Crystal record: MnFeW2P4 (P-3m1)

This crystal was modelled from FeWP2 (P63/mmc) by making a 1 + 1 superlattice of Fe and Mn (0001) planes (on the ordered crystal's own axes).

VASP relaxed the cell in PBEsol, with PBE PAW potentials (P, Mn_pv, Fe, W_sv), a 500 eV cutoff, Gaussian smearing of 0.1 eV. That geometry also served for r2SCAN (Quantum ESPRESSO). A copy was also relaxed with the machine-learned potential PET-OMat-S.

Computing times, on virtual CPUs of a shared Intel Xeon server
Method | k-points | One run
PBEsol (VASP) | 13×13×3 | not given
r2SCAN (Quantum ESPRESSO) | 13×13×3 | 15 min on 16 CPUs
TASK (VASP) | 13×13×3 | not given
PET-OMat-S | n/a | under 1 s on 1 CPU
PBEsol+DMFT (w2dynamics) | 12×12×4 | not given
One run is the wall time to compute the 8-atom cell from scratch, at fixed geometry with those k-points, plus any analysis of its bands, orbitals and charges, which differs between methods. DMFT's k-points and times are for primitive cells, which can have fewer atoms, and one run covers its bands and all the iterations of its loop.

The formation energy's elemental references include antiferromagnetic fcc Mn and orthorhombic P. The density of states is a broadened average over interpolated bands, and can be 20% or more from the value at the Fermi level itself. The spins were started parallel, and another order may lie lower.

Property | PBEsol | PET-OMat-S | r2SCAN
Formation energy (eV/atom) | −0.571 | −0.472 | n/a
Spin moment per atom (μB) | 0.20 | n/a | 0.49
Volume per atom (Å³) | 13.04 | 13.46 | n/a
Bulk modulus (GPa) | n/a | 180 | n/a
Density of states within 0.4 eV of E_F (states/eV per atom) | 0.61 | n/a | 0.42

It has no band gap in PBEsol, and the states at the Fermi level are mainly Fe d and Mn d. Dynamical mean-field theory (PBEsol+DMFT in w2dynamics; U = 6.6 eV and J = 0.82 eV on Fe d; U = 6 eV and J = 0.76 eV on Mn d; a static U of 2 eV on P p) describes the paramagnet at 600 K. Such results depend on U and J, and some true Mott insulators stay metals. The paramagnet is a metal whose quasiparticles are damped, so its mass enhancement is rough. It has a mass enhancement of 2.5 and unscreened d moments of up to 1.4 μB.

At 0 K, PET-OMat-S finds it unstable, with imaginary vibration in a supercell of 32 atoms (down to 121i cm⁻¹).

The crystal is trigonal (P-3m1). Its primitive cell in POSCAR format:
MnFeW2P4
1.0
3.2304 0 0
-1.6152 2.7976 0
0 0 11.5406
P Mn Fe W
4 1 1 2
Direct
0.3333 0.6667 0.1172
0.6667 0.3333 0.8828
0.6667 0.3333 0.6061
0.3333 0.6667 0.3939
0 0 0
0 0 0.5
0 0 0.2552
0 0 0.7448